Relaxed structures: Zn3As2

Hydrostatic pressure was applied to Zn3As2. The atoms and the lattice relaxed at each pressure.

Zn3As2 (Pn-3m), unstable to distortion according to a learned potential, relaxed in PBEsol (GPAW):
{"group": "Pn-3m", "origin": 2, "cell": {"a": 5.836}, "sites": [["As", "4b", 0, 0, 0], ["Zn", "6d", 0.25, 0.25, 0.75]]}

Zn3As2 (Pn-3m), unstable to distortion according to a learned potential, relaxed in RPBE (SIESTA):
{"group": "Pn-3m", "origin": 2, "cell": {"a": 5.98}, "sites": [["As", "4b", 0, 0, 0], ["Zn", "6d", 0.25, 0.25, 0.75]]}

Zn3As2 (Pn-3m), at 1.5 GPa, relaxed in PBEsol (GPAW):
{"group": "Pn-3m", "origin": 2, "cell": {"a": 5.795}, "sites": [["As", "4b", 0, 0, 0], ["Zn", "6d", 0.25, 0.25, 0.75]]}

Zn3As2 (Pn-3m), at 1.5 GPa, relaxed in LAK (VASP):
{"group": "Pn-3m", "origin": 2, "cell": {"a": 5.889}, "sites": [["As", "4b", 0, 0, 0], ["Zn", "6d", 0.25, 0.25, 0.75]]}

Zn3As2 (Pn-3m), at 1.5 GPa, relaxed in RPBE (SIESTA):
{"group": "Pn-3m", "origin": 2, "cell": {"a": 5.943}, "sites": [["As", "4b", 0, 0, 0], ["Zn", "6d", 0.25, 0.25, 0.75]]}

Zn3As2 (Pn-3m), at 3 GPa, relaxed in PBEsol (GPAW):
{"group": "Pn-3m", "origin": 2, "cell": {"a": 5.758}, "sites": [["As", "4b", 0, 0, 0], ["Zn", "6d", 0.25, 0.25, 0.75]]}

Zn3As2 (Pn-3m), at 3 GPa, relaxed in LAK (VASP):
{"group": "Pn-3m", "origin": 2, "cell": {"a": 5.859}, "sites": [["As", "4b", 0, 0, 0], ["Zn", "6d", 0.25, 0.25, 0.75]]}

Zn3As2 (Pn-3m), at 3 GPa, relaxed in RPBE (SIESTA):
{"group": "Pn-3m", "origin": 2, "cell": {"a": 5.908}, "sites": [["As", "4b", 0, 0, 0], ["Zn", "6d", 0.25, 0.25, 0.75]]}

Zn3As2 (Pn-3m), at 6 GPa, relaxed in PBEsol (GPAW):
{"group": "Pn-3m", "origin": 2, "cell": {"a": 5.693}, "sites": [["As", "4b", 0, 0, 0], ["Zn", "6d", 0.25, 0.25, 0.75]]}

Zn3As2 (Pn-3m), at 6 GPa, relaxed in LAK (VASP):
{"group": "Pn-3m", "origin": 2, "cell": {"a": 5.796}, "sites": [["As", "4b", 0, 0, 0], ["Zn", "6d", 0.25, 0.25, 0.75]]}

Zn3As2 (Pn-3m), at 6 GPa, relaxed in RPBE (SIESTA) (doubtful: the pseudopotential, basis or grid may have caused an error):
{"group": "Pn-3m", "origin": 2, "cell": {"a": 5.823}, "sites": [["As", "4b", 0, 0, 0], ["Zn", "6d", 0.25, 0.25, 0.75]]}
